Relaxed structures from a DFT study of Mg on Ge's site in GeSi (F-43m); ordered model, neutral

They can include metastable forms, forms that only their symmetry keeps from distorting, and reference structures, such as a clean host or a free molecule. Many lattices were held, and may come from another functional.

A supercell with the defect (31 Ge, 1 Mg and 32 Si atoms, net moment 2 μB), relaxed in r2SCAN:
64
Lattice="0 11.1066 0 -11.1066 0 0 0 0 11.1066" pbc="T T T"
Ge -8.312 2.788 0.005
Ge -5.553 5.547 0.001
Ge 0 5.548 0.001
Ge -2.794 8.306 0.005
Ge -5.553 11.101 0.001
Mg 0 11.1 0.001
Si -4.163 1.381 1.387
Si -6.928 4.172 1.391
Si -1.386 4.158 1.387
Si -9.72 6.937 1.387
Si -4.178 6.922 1.391
Si -6.942 9.714 1.387
Si -9.636 1.464 1.471
Si -1.47 9.63 1.471
Ge -11.102 2.788 2.795
Ge -5.553 2.768 2.775
Ge -8.332 5.547 2.775
Ge -2.774 5.548 2.775
Ge -5.553 8.326 2.775
Ge -0.004 8.306 2.795
Ge -8.312 11.105 2.795
Ge -2.794 11.097 2.795
Si -6.928 1.384 4.179
Si -1.386 1.381 4.164
Si -9.716 4.172 4.179
Si -4.163 4.158 4.164
Si -6.943 6.937 4.164
Si -1.39 6.923 4.179
Si -9.72 9.714 4.165
Si -4.178 9.711 4.179
Ge -8.332 2.769 5.554
Ge -2.774 2.768 5.554
Ge -5.553 5.548 5.554
Ge 0 5.547 5.554
Ge -8.332 8.326 5.554
Ge -2.774 8.326 5.554
Ge -5.553 11.101 5.554
Ge 0 11.101 5.554
Si -9.72 1.381 6.944
Si -4.178 1.384 6.929
Si -6.943 4.158 6.944
Si -1.39 4.172 6.929
Si -9.716 6.923 6.929
Si -4.163 6.937 6.944
Si -6.928 9.711 6.929
Si -1.386 9.714 6.943
Ge -5.553 2.768 8.333
Ge -0.004 2.788 8.313
Ge -8.332 5.548 8.333
Ge -2.774 5.547 8.333
Ge -11.102 8.306 8.313
Ge -5.553 8.326 8.333
Ge -8.312 11.097 8.313
Ge -2.794 11.104 8.313
Si -1.47 1.464 9.637
Si -9.636 9.63 9.637
Si -6.943 1.381 9.721
Si -9.72 4.158 9.721
Si -4.178 4.172 9.717
Si -6.928 6.923 9.717
Si -1.386 6.937 9.721
Si -4.164 9.714 9.721
Ge -2.794 2.789 11.103
Ge -8.312 8.306 11.104

A supercell with the defect (107 Ge, 1 Mg and 108 Si atoms, net moment 2 μB), relaxed in r2SCAN:
216
Lattice="0 16.6599 0 -16.6599 0 0 0 0 16.6599" pbc="T T T"
Ge -11.105 0.001 -0.001
Mg 0 0 0
Ge -8.329 2.777 0
Ge -2.793 2.787 0.004
Ge -5.563 5.564 0.004
Ge 0.001 5.555 -0.001
Ge -13.883 8.331 0
Ge -8.33 8.329 0.003
Ge -2.777 8.331 0.001
Ge -11.096 11.097 0.004
Ge -5.572 11.088 0.005
Ge -0.002 11.108 0.002
Ge -13.873 13.867 0.004
Ge -8.328 13.883 0.001
Ge -2.803 13.857 0.039
Ge -5.552 16.658 0.002
Si -9.716 1.387 1.389
Si -4.158 1.372 1.398
Si -12.464 4.196 1.387
Si -6.941 4.163 1.39
Si -1.388 4.167 1.388
Si -15.273 6.944 1.389
Si -9.711 6.949 1.39
Si -4.166 6.944 1.39
Si -12.497 9.719 1.39
Si -6.951 9.708 1.391
Si -1.392 9.72 1.392
Si -15.288 12.502 1.398
Si -9.716 12.493 1.39
Si -4.193 12.467 1.389
Si -1.439 15.221 1.439
Si -12.493 15.272 1.388
Si -6.94 15.268 1.392
Si -15.164 1.496 1.458
Ge -8.328 -0.001 2.777
Ge -11.107 2.776 2.774
Ge -5.55 2.771 2.775
Ge -0.004 2.787 2.793
Ge -13.884 5.553 2.775
Ge -8.33 5.553 2.777
Ge -2.777 5.554 2.777
Ge -11.107 8.33 2.777
Ge -5.556 8.329 2.779
Ge -0.001 8.331 2.777
Ge -13.888 11.11 2.775
Ge -8.331 11.104 2.779
Ge -2.782 11.105 2.782
Ge -11.106 13.883 2.777
Ge -5.555 13.878 2.782
Ge -0.039 13.857 2.803
Ge -2.803 16.62 2.803
Ge -13.873 16.656 2.793
Si -12.48 1.388 4.18
Si -6.941 1.385 4.168
Si -1.398 1.372 4.158
Si -15.271 4.18 4.18
Si -9.717 4.165 4.166
Si -4.164 4.161 4.164
Si -12.495 6.943 4.166
Si -6.942 6.939 4.166
Si -1.39 6.944 4.166
Si -15.274 9.719 4.168
Si -9.721 9.718 4.166
Si -4.168 9.715 4.168
Si -12.499 12.496 4.164
Si -6.945 12.492 4.168
Si -1.389 12.467 4.193
Si -15.288 15.262 4.158
Si -9.716 15.27 4.166
Si -4.193 15.271 4.193
Ge -13.885 2.774 5.554
Ge -8.329 2.776 5.552
Ge -2.775 2.772 5.55
Ge -11.107 5.552 5.551
Ge -5.553 5.551 5.553
Ge -0.004 5.564 5.563
Ge -13.884 8.331 5.552
Ge -8.331 8.329 5.553
Ge -2.779 8.329 5.556
Ge -11.109 11.107 5.553
Ge -5.554 11.106 5.554
Ge -0.005 11.088 5.572
Ge -13.888 13.885 5.55
Ge -8.331 13.881 5.556
Ge -2.782 13.878 5.555
Ge -11.096 16.656 5.563
Ge -5.572 16.655 5.572
Ge -0.002 16.658 5.552
Si -15.275 1.385 6.942
Si -9.713 1.392 6.947
Si -4.168 1.385 6.941
Si -12.494 4.166 6.941
Si -6.941 4.165 6.941
Si -1.39 4.163 6.941
Si -15.268 6.947 6.947
Si -9.719 6.941 6.942
Si -4.166 6.939 6.942
Si -12.495 9.719 6.941
Si -6.942 9.717 6.942
Si -15.274 12.492 6.941
Si -9.721 12.494 6.942
Si -4.168 12.492 6.945
Si -12.497 15.27 6.941
Si -1.392 15.268 6.94
Si -1.391 9.708 6.951
Si -6.951 15.269 6.951
Ge -13.883 0 8.329
Ge -2.777 -0.001 8.328
Ge -11.106 2.778 8.328
Ge -5.552 2.776 8.329
Ge 0 2.777 8.329
Ge -13.882 5.554 8.328
Ge -8.33 5.552 8.33
Ge -2.777 5.553 8.33
Ge -11.107 8.33 8.33
Ge -5.553 8.329 8.331
Ge -0.003 8.33 8.33
Ge -13.884 11.108 8.329
Ge -8.331 11.107 8.331
Ge -2.779 11.104 8.331
Ge -11.107 13.883 8.33
Ge -5.556 13.881 8.331
Ge -0.001 13.883 8.328
Ge -8.33 16.657 8.33
Si -12.493 1.389 9.715
Si -6.947 1.392 9.713
Si -1.389 1.387 9.716
Si -15.271 4.167 9.715
Si -9.719 4.166 9.719
Si -4.166 4.165 9.717
Si -12.494 6.941 9.719
Si -6.942 6.941 9.719
Si -1.39 6.949 9.711
Si -15.268 9.713 9.713
Si -9.719 9.718 9.719
Si -4.166 9.718 9.721
Si -12.495 12.494 9.717
Si -6.942 12.494 9.721
Si -1.39 12.493 9.716
Si -15.273 15.271 9.716
Si -9.711 15.27 9.711
Si -4.166 15.27 9.716
Ge -11.087 0.004 11.087
Ge 0.001 0.001 11.105
Ge -13.881 2.779 11.102
Ge -8.328 2.778 11.106
Ge -2.775 2.776 11.107
Ge -16.656 5.573 11.087
Ge -11.106 5.553 11.106
Ge -5.551 5.552 11.107
Ge -13.882 8.332 11.106
Ge -8.33 8.33 11.107
Ge -2.777 8.33 11.107
Ge -11.107 11.108 11.107
Ge -5.553 11.107 11.109
Ge -0.004 11.097 11.096
Ge -13.884 13.885 11.107
Ge -8.33 13.883 11.107
Ge -2.777 13.883 11.106
Ge -5.563 16.656 11.096
Si -15.268 1.392 12.486
Si -9.715 1.389 12.493
Si -4.18 1.388 12.48
Si -12.495 4.165 12.495
Si -6.941 4.166 12.494
Si -1.387 4.196 12.464
Si -15.271 6.945 12.493
Si -9.719 6.941 12.494
Si -4.166 6.943 12.495
Si -12.494 9.719 12.494
Si -6.941 9.719 12.495
Si -1.39 9.719 12.497
Si -15.271 12.479 12.48
Si -9.717 12.494 12.495
Si -4.164 12.496 12.499
Si -12.464 15.273 12.464
Si -6.941 15.27 12.497
Si -1.388 15.272 12.493
Ge -13.845 0.002 13.845
Ge -16.658 2.815 13.845
Ge -8.329 0 13.883
Ge -11.101 2.779 13.881
Ge -5.554 2.774 13.886
Ge -13.881 5.558 13.881
Ge -8.328 5.554 13.882
Ge -2.775 5.553 13.884
Ge -11.106 8.332 13.882
Ge -5.552 8.331 13.884
Ge 0 8.331 13.883
Ge -13.885 11.106 13.885
Ge -8.329 11.108 13.884
Ge -2.775 11.11 13.888
Ge -11.107 13.885 13.884
Ge -5.55 13.885 13.888
Ge -0.004 13.867 13.873
Ge -2.793 16.656 13.873
Si -1.458 1.496 15.164
Si -15.164 15.201 15.164
Si -12.486 1.392 15.268
Si -6.942 1.385 15.275
Si -15.268 4.173 15.268
Si -9.715 4.167 15.271
Si -4.18 4.18 15.271
Si -12.493 6.945 15.271
Si -6.947 6.947 15.268
Si -1.389 6.944 15.273
Si -15.275 9.718 15.275
Si -9.713 9.713 15.268
Si -4.168 9.719 15.274
Si -12.48 12.479 15.271
Si -6.941 12.492 15.274
Si -1.398 12.502 15.288
Si -9.716 15.271 15.273
Si -4.158 15.262 15.288
Ge -13.845 2.815 16.657
Ge -11.087 5.573 16.656

A supercell with the defect (31 Ge, 1 Mg and 32 Si atoms, net moment 2 μB), relaxed in HSE06 with r2SCAN's correction to the forces for the k-mesh:
64
Lattice="0 11.0927 0 -11.0927 0 0 0 0 11.0927" pbc="T T T"
Ge -5.545 0.001 -0.001
Ge -2.789 2.791 -0.001
Ge -5.546 5.546 -0.001
Ge 0.001 5.548 -0.001
Ge -8.302 8.303 0
Ge -2.794 8.299 0.005
Mg -0.006 11.086 0.006
Si -4.16 1.382 1.387
Si -6.92 4.172 1.391
Si -1.386 4.159 1.386
Si -9.71 6.933 1.387
Si -4.176 6.917 1.391
Si -6.933 9.707 1.386
Si -9.616 1.476 1.469
Si -1.476 9.617 1.476
Ge -8.302 0.001 2.79
Ge -11.092 2.791 2.789
Ge -5.545 2.772 2.77
Ge -8.321 5.548 2.77
Ge -2.771 5.546 2.771
Ge -5.546 8.322 2.771
Ge -0.005 8.299 2.794
Ge -2.793 11.088 2.793
Si -6.922 1.387 4.172
Si -1.387 1.382 4.16
Si -9.705 4.171 4.172
Si -4.16 4.157 4.16
Si -6.936 6.933 4.16
Si -1.391 6.917 4.176
Si -9.711 9.706 4.16
Si -4.176 9.702 4.176
Ge -5.546 0.001 5.546
Ge 0.001 0.001 5.545
Ge -8.319 2.773 5.543
Ge -2.77 2.772 5.545
Ge -5.545 5.548 5.545
Ge 0.001 5.546 5.546
Ge -8.321 8.323 5.545
Ge -2.771 8.322 5.546
Si -9.708 1.385 6.931
Si -4.172 1.387 6.922
Si -6.934 4.158 6.935
Si -1.39 4.172 6.92
Si -9.705 6.921 6.922
Si -4.16 6.933 6.936
Si -6.92 9.702 6.92
Si -1.386 9.707 6.933
Ge -8.296 0.003 8.296
Ge -2.79 0 8.302
Ge -11.09 2.797 8.296
Ge -5.543 2.773 8.319
Ge -8.32 5.55 8.319
Ge -2.77 5.547 8.321
Ge -5.546 8.323 8.321
Ge 0.001 8.303 8.302
Si -1.47 1.476 9.616
Si -9.615 9.623 9.615
Si -6.931 1.385 9.708
Si -9.708 4.162 9.708
Si -4.172 4.171 9.705
Si -6.922 6.921 9.705
Si -1.387 6.933 9.71
Si -4.16 9.706 9.711
Ge -8.296 2.797 11.09

A supercell with the defect (31 Ge, 1 Mg and 32 Si atoms, net moment 2 μB), relaxed in PBEsol with r2SCAN's correction to the forces for the k-mesh:
64
Lattice="0 11.1205 0 -11.1205 0 0 0 0 11.1205" pbc="T T T"
Ge -8.328 2.792 0.011
Ge -5.559 5.561 0.001
Mg -0.001 11.119 0.001
Si -4.169 1.392 1.385
Si -6.939 4.182 1.391
Si -1.387 4.168 1.387
Si -4.181 6.94 1.389
Si -9.728 6.951 1.386
Si -6.952 9.733 1.387
Si -9.662 1.458 1.471
Si -1.477 9.643 1.477
Ge -8.318 0.009 2.799
Ge -2.796 0.004 2.795
Ge -11.111 2.802 2.798
Ge -5.561 2.779 2.778
Ge -8.341 5.56 2.778
Ge -2.775 5.564 2.775
Ge -11.116 8.325 2.796
Ge -5.556 8.346 2.775
Si -6.936 1.392 4.187
Si -1.385 1.392 4.169
Si -9.728 4.184 4.187
Si -4.167 4.171 4.168
Si -1.39 6.94 4.18
Si -6.95 6.954 4.167
Si -9.729 9.735 4.169
Si -4.18 9.731 4.18
Ge -11.119 0.002 5.56
Ge -5.559 0 5.559
Ge -8.344 2.776 5.563
Ge -2.778 2.779 5.561
Ge -5.56 5.561 5.56
Ge -0.001 5.561 5.559
Ge -8.341 8.343 5.561
Ge -2.775 8.346 5.556
Si -4.187 1.392 6.936
Si -1.391 4.182 6.939
Si -9.728 6.934 6.936
Si -4.167 6.954 6.95
Si -6.939 9.73 6.939
Si -9.735 1.386 6.958
Si -6.953 4.168 6.953
Si -1.387 9.733 6.952
Ge -2.799 0.009 8.318
Ge -5.563 2.776 8.344
Ge -0.011 2.792 8.328
Ge -8.344 5.558 8.344
Ge -2.778 5.56 8.341
Ge -11.111 8.322 8.318
Ge -5.561 8.343 8.341
Ge -8.328 11.11 8.328
Si -6.958 1.386 9.734
Si -1.471 1.457 9.662
Si -9.735 4.163 9.735
Si -4.187 4.184 9.728
Si -6.936 6.934 9.728
Si -1.386 6.951 9.728
Si -9.662 9.649 9.662
Si -4.17 9.735 9.729
Ge -5.56 0.002 11.119
Ge -2.798 2.802 11.111
Ge -11.119 5.561 11.119
Ge -8.318 8.322 11.112
Ge -2.796 8.325 11.116
